Relaxed structures: Mn2B

In Mn2B, one B atom in 8 was replaced by C, P or S. All runs used one cell of 24 atoms, in which the atoms and the lattice relaxed.

Mn2B (I4/mcm), relaxed in MS2 (VASP):
{"group": "I4/mcm", "cell": {"a": 5.007, "c": 4.058}, "sites": [["B", "4a", 0, 0, 0.25], ["Mn", "8h", 0.1578, 0.3422, 0]]}

C substituting for B in Mn2B (I4/mcm), 1 in 8, relaxed in r2SCAN (VASP):
{"group": "I422", "cell": {"a": 7.075, "c": 8.169}, "sites": [["B", "2a", 0, 0, 0], ["B", "4c", 0, 0.5, 0], ["B", "4d", 0, 0.5, 0.25], ["B", "4e", 0, 0, 0.2367], ["C", "2b", 0, 0, 0.5], ["Mn", "16k", 0.0893, 0.2464, 0.3754], ["Mn", "16k", 0.092, 0.2515, 0.8756]]}

C substituting for B in Mn2B (I4/mcm), 1 in 8, relaxed in PBEsol (GPAW):
{"group": "I422", "cell": {"a": 7.081, "c": 8.168}, "sites": [["B", "2a", 0, 0, 0], ["B", "4c", 0, 0.5, 0], ["B", "4d", 0, 0.5, 0.25], ["B", "4e", 0, 0, 0.237], ["C", "2b", 0, 0, 0.5], ["Mn", "16k", 0.0893, 0.2462, 0.3754], ["Mn", "16k", 0.0922, 0.2516, 0.8757]]}

P substituting for B in Mn2B (I4/mcm), 1 in 8, relaxed in r2SCAN (VASP):
{"group": "I422", "cell": {"a": 7.177, "c": 8.197}, "sites": [["B", "2a", 0, 0, 0], ["B", "4c", 0, 0.5, 0], ["B", "4d", 0, 0.5, 0.25], ["B", "4e", 0, 0, 0.238], ["Mn", "16k", 0.0915, 0.2499, 0.8757], ["Mn", "16k", 0.0956, 0.2547, 0.3719], ["P", "2b", 0, 0, 0.5]]}

P substituting for B in Mn2B (I4/mcm), 1 in 8, relaxed in PBEsol (GPAW):
{"group": "I422", "cell": {"a": 7.186, "c": 8.193}, "sites": [["B", "2a", 0, 0, 0], ["B", "4c", 0, 0.5, 0], ["B", "4d", 0, 0.5, 0.25], ["B", "4e", 0, 0, 0.2375], ["Mn", "16k", 0.0917, 0.2498, 0.8756], ["Mn", "16k", 0.0957, 0.2551, 0.3719], ["P", "2b", 0, 0, 0.5]]}

S substituting for B in Mn2B (I4/mcm), 1 in 8, relaxed in r2SCAN (VASP):
{"group": "I422", "cell": {"a": 7.162, "c": 8.227}, "sites": [["B", "2a", 0, 0, 0], ["B", "4c", 0, 0.5, 0], ["B", "4d", 0, 0.5, 0.25], ["B", "4e", 0, 0, 0.2286], ["Mn", "16k", 0.0917, 0.2507, 0.876], ["Mn", "16k", 0.0943, 0.2532, 0.3719], ["S", "2b", 0, 0, 0.5]]}

S substituting for B in Mn2B (I4/mcm), 1 in 8, relaxed in PBEsol (GPAW):
{"group": "I422", "cell": {"a": 7.169, "c": 8.218}, "sites": [["B", "2a", 0, 0, 0], ["B", "4c", 0, 0.5, 0], ["B", "4d", 0, 0.5, 0.25], ["B", "4e", 0, 0, 0.2291], ["Mn", "16k", 0.0919, 0.2506, 0.876], ["Mn", "16k", 0.0944, 0.2533, 0.372], ["S", "2b", 0, 0, 0.5]]}

S substituting for B in Mn2B (I4/mcm), 1 in 8, relaxed in MS2 (VASP):
{"group": "I422", "cell": {"a": 7.142, "c": 8.194}, "sites": [["B", "2a", 0, 0, 0], ["B", "4c", 0, 0.5, 0], ["B", "4d", 0, 0.5, 0.25], ["B", "4e", 0, 0, 0.2288], ["Mn", "16k", 0.0922, 0.251, 0.876], ["Mn", "16k", 0.0954, 0.253, 0.3719], ["S", "2b", 0, 0, 0.5]]}
